Hf2ZrSnH8 (R-3m)

Hf2ZrSnH8 was derived from HfZrH4 (R-3m; itself made from ZrH2 by substitution) by making a 1 + 1 superlattice of Zr and Sn (0001) planes ({111} on the underlying cubic axes).

How was it computed?
We optimised the atoms and lattice with plane-wave r2SCAN in our DFT code, keeping the symmetry. For comparison we relaxed it with PBEsol (our DFT code) and the machine-learned potential PET-MAD-S 1.6.

Computing times, on virtual CPUs of a shared Intel Xeon (Granite Rapids) server
Method | k-points | One run
r2SCAN (our DFT code) | 12×12×12 | 1.8 min on 6 CPUs
r2SCAN (VASP) | 12×12×12 | not given
PBEsol (our DFT code) | 12×12×12 | 2.2 min on 2 CPUs
r2SCAN+SOC (our DFT code) | 12×12×12 | 11 min on 4 CPUs
PET-MAD-S 1.6 | n/a | under 1 s on 1 CPU
One run is the wall time to compute the 12-atom cell from scratch, at fixed geometry with those k-points, plus any analysis of its bands, orbitals and charges, which differs between methods.

A machine-learned potential finds that this structure, once disturbed, distorts and gains at least 38 meV per atom. The density of states is a broadened average over interpolated bands, and can be 20% or more from the value at the Fermi level itself.

Where are the atoms?
data_Hf2ZrSnH8
_symmetry_space_group_name_H-M 'R-3m'
_symmetry_Int_Tables_number 166
_cell_length_a 3.291
_cell_length_b 3.291
_cell_length_c 39.808
_cell_angle_alpha 90
_cell_angle_beta 90
_cell_angle_gamma 120
loop_
_atom_site_label
_atom_site_fract_x
_atom_site_fract_y
_atom_site_fract_z
H1 0 0 0.2874
H2 0 0 0.1854
H3 0 0 0.0778
H4 0 0 0.4449
Sn1 0 0 0
Zr1 0 0 0.5
Hf1 0 0 0.24

What is known of its stability?
At 0 K, PET-MAD-S 1.6 finds it unstable, with imaginary vibration at the zone centre (down to 48i cm⁻¹).

What does the calculation predict?
Property | Method and value
Formation energy (eV/atom) | r2SCAN gives −0.264, PBEsol gives −0.318, PET-MAD-S 1.6 gives −0.248
Volume per atom (Å³) | r2SCAN gives 10.37, PBEsol gives 9.84, PET-MAD-S 1.6 gives 10.09
Density of states within 0.4 eV of E_F (states/eV per atom) | r2SCAN gives 0.25, PBEsol gives 0.27

It has no band gap in r2SCAN, and the states at the Fermi level are mainly Hf d and Zr d.